Relaxed structures: HgZnSe2

One point defect at a time was put into HgZnSe2: Se vacancy (site 6 of 8); Hg interstitial. The perfect cell has 48 atoms. Its lattice was held, and the atoms relaxed.

HgZnSe2 (P3m1), relaxed in r2SCAN:
{"group": "P3m1", "cell": {"a": 4.166, "c": 27.671}, "sites": [["Hg", "1b", "1/3", "2/3", 0.2544], ["Hg", "1b", "1/3", "2/3", 0.8706], ["Hg", "1c", "2/3", "1/3", 0.1198], ["Hg", "1c", "2/3", "1/3", 0.3894], ["Se", "1a", 0, 0, 0.0805], ["Se", "1a", 0, 0, 0.6002], ["Se", "1b", "1/3", "2/3", 0.3496], ["Se", "1b", "1/3", "2/3", 0.7157], ["Se", "1b", "1/3", "2/3", 0.966], ["Se", "1c", "2/3", "1/3", 0.2147], ["Se", "1c", "2/3", "1/3", 0.4849], ["Se", "1c", "2/3", "1/3", 0.831], ["Zn", "1a", 0, 0, 0.5116], ["Zn", "1a", 0, 0, 0.9922], ["Zn", "1b", "1/3", "2/3", 0.6273], ["Zn", "1c", "2/3", "1/3", 0.7426]]}

HgZnSe2 (P3m1), relaxed in PBEsol:
{"group": "P3m1", "cell": {"a": 4.142, "c": 27.44}, "sites": [["Hg", "1b", "1/3", "2/3", 0.1295], ["Hg", "1b", "1/3", "2/3", 0.7458], ["Hg", "1c", "2/3", "1/3", 0.6109], ["Hg", "1c", "2/3", "1/3", 0.8803], ["Se", "1a", 0, 0, 0.3998], ["Se", "1a", 0, 0, 0.9191], ["Se", "1b", "1/3", "2/3", 0.0338], ["Se", "1b", "1/3", "2/3", 0.284], ["Se", "1b", "1/3", "2/3", 0.6505], ["Se", "1c", "2/3", "1/3", 0.1685], ["Se", "1c", "2/3", "1/3", 0.5154], ["Se", "1c", "2/3", "1/3", 0.7851], ["Zn", "1a", 0, 0, 0.0079], ["Zn", "1a", 0, 0, 0.4887], ["Zn", "1b", "1/3", "2/3", 0.3729], ["Zn", "1c", "2/3", "1/3", 0.2574]]}

A neutral Se vacancy (site 6 of 8) in HgZnSe2 (P3m1), 48-atom cell, relaxed in r2SCAN:
{"group": "P31m", "cell": {"a": 7.216, "c": 27.671}, "sites": [["Hg", "1a", 0, 0, 0.1125], ["Hg", "1a", 0, 0, 0.4523], ["Hg", "2b", "1/3", "2/3", 0.1262], ["Hg", "2b", "1/3", "2/3", 0.359], ["Hg", "3c", 0, 0.3154, 0.2579], ["Hg", "3c", 0, 0.3326, 0.8711], ["Se", "1a", 0, 0, 0.2092], ["Se", "1a", 0, 0, 0.8295], ["Se", "2b", "1/3", "2/3", 0.2199], ["Se", "2b", "1/3", "2/3", 0.4755], ["Se", "2b", "1/3", "2/3", 0.8299], ["Se", "3c", 0, 0.2847, 0.3531], ["Se", "3c", 0, 0.3314, 0.9659], ["Se", "3c", 0, 0.3334, 0.7137], ["Se", "3c", 0, 0.6565, 0.0812], ["Se", "3c", 0, 0.6698, 0.5971], ["Zn", "1a", 0, 0, 0.7419], ["Zn", "2b", "1/3", "2/3", 0.7423], ["Zn", "3c", 0, 0.3381, 0.626], ["Zn", "3c", 0, 0.5925, 0.5124], ["Zn", "3c", 0, 0.6637, 0.9935]]}

A neutral Se vacancy (site 6 of 8) in HgZnSe2 (P3m1), 48-atom cell, relaxed in PBEsol:
{"group": "P31m", "cell": {"a": 7.174, "c": 27.44}, "sites": [["Hg", "1a", 0, 0, 0.1147], ["Hg", "1a", 0, 0, 0.4491], ["Hg", "2b", "1/3", "2/3", 0.126], ["Hg", "2b", "1/3", "2/3", 0.3614], ["Hg", "3c", 0, 0.3184, 0.2585], ["Hg", "3c", 0, 0.3327, 0.8709], ["Se", "1a", 0, 0, 0.2111], ["Se", "1a", 0, 0, 0.8298], ["Se", "2b", "1/3", "2/3", 0.2205], ["Se", "2b", "1/3", "2/3", 0.4737], ["Se", "2b", "1/3", "2/3", 0.8302], ["Se", "3c", 0, 0.2817, 0.3541], ["Se", "3c", 0, 0.3317, 0.9661], ["Se", "3c", 0, 0.3335, 0.7134], ["Se", "3c", 0, 0.658, 0.0822], ["Se", "3c", 0, 0.6702, 0.5964], ["Zn", "1a", 0, 0, 0.7414], ["Zn", "2b", "1/3", "2/3", 0.7418], ["Zn", "3c", 0, 0.3381, 0.625], ["Zn", "3c", 0, 0.5996, 0.5107], ["Zn", "3c", 0, 0.6642, 0.9937]]}

A neutral Hg interstitial in HgZnSe2 (P3m1), 48-atom cell, relaxed in r2SCAN:
49
Lattice="0 7.2156 0 -6.2489 -3.6078 0 0 0 27.6713" pbc="T T T"
Se -6.206 -3.142 2.128
Se -4.082 0.172 2.239
Se -1.772 3.506 2.187
Hg -1.831 6.009 2.575
Hg -4.107 2.89 3.079
Hg -5.739 -0.807 3.914
Se -4.622 2.077 5.508
Se -2.151 5.361 5.668
Hg -2.375 0.748 5.759
Se -0.267 2.193 6.228
Hg -4.388 4.236 6.959
Hg -0.84 5.051 7.781
Hg -4.254 0.104 7.992
Se -1.921 1.136 9.553
Se -3.972 4.691 9.63
Se -0.041 4.804 10.151
Hg -6.128 -1.487 10.815
Hg -3.875 2.375 10.83
Hg -2.117 -0.938 11.07
Se -6.21 -1.289 13.488
Se -4.147 2.311 13.486
Se -2.097 5.932 13.625
Zn -6.211 3.545 14.241
Zn -2.065 3.476 14.223
Zn -4.181 -0.063 14.278
Se -4.151 -0.055 16.712
Se -6.22 3.543 16.684
Se -2.057 3.541 16.673
Zn -6.233 1.142 17.422
Zn -2.054 1.145 17.415
Zn -4.14 4.748 17.413
Se -6.227 1.154 19.859
Se -2.054 1.158 19.855
Se -4.141 4.764 19.854
Zn -6.222 -1.247 20.589
Zn -4.141 2.359 20.569
Zn -2.059 5.969 20.572
Se -6.228 -1.236 23.03
Se -4.144 2.389 23.005
Se -2.036 5.987 23.006
Hg -6.206 1.172 24.094
Hg -2.082 1.172 24.086
Hg -4.117 4.799 24.075
Se -6.228 1.219 26.725
Se -2.099 1.168 26.713
Se -4.106 4.799 26.71
Zn -6.203 -3.57 27.407
Zn -2.038 3.562 27.427
Zn -4.206 -0.037 27.456
